Relaxed structures: KBiS2

Films of KBiS2 with (11-20) faces were cut to different thicknesses. Each has the bulk's composition, and bare surfaces. The in-plane lattice was held at the bulk's, and all atoms relaxed.

The (11-20) surface of KBiS2 (R-3m), 4.2 Å film, relaxed in PBE (VASP):
8
Lattice="7.8308 0.0025 0 -2.2102 6.8546 0 0 0 15.078" pbc="T T F"
K 3.915 0.001 6.386
S 1.149 1.632 6.705
S 4.471 5.225 6.705
Bi -1.105 3.427 6.797
Bi 0 0 8.281
S 5.576 1.798 8.373
S 0.044 5.059 8.373
K 2.81 3.429 8.692

The (11-20) surface of KBiS2 (R-3m), 6.2 Å film, relaxed in PBE (VASP):
12
Lattice="7.8308 0.0025 0 -2.2102 6.8546 0 0 0 17.1559" pbc="T T F"
K 3.915 0.001 6.287
S 1.026 1.717 6.575
S 4.595 5.141 6.575
Bi -1.105 3.427 6.694
Bi 0 0 8.578
S 5.572 1.837 8.578
K 2.81 3.429 8.578
S 0.048 5.02 8.578
Bi -1.105 3.427 10.462
S 1.026 1.717 10.581
S 4.595 5.141 10.581
K 3.915 0.001 10.869

The (11-20) surface of KBiS2 (R-3m), 8.3 Å film, relaxed in PBE (VASP):
16
Lattice="7.8308 0.0025 0 -2.2102 6.8546 0 0 0 19.2339" pbc="T T F"
K 3.915 0.001 6.184
S 1.123 1.65 6.536
S 4.498 5.207 6.536
Bi -1.105 3.427 6.691
Bi 0 0 8.193
S 5.553 1.785 8.289
S 0.068 5.072 8.289
K 2.81 3.429 8.542
K 3.915 0.001 10.692
S 1.173 1.645 10.945
S 4.447 5.212 10.945
Bi -1.105 3.427 11.04
Bi 0 0 12.542
S 5.603 1.78 12.698
S 0.018 5.077 12.698
K 2.81 3.429 13.05
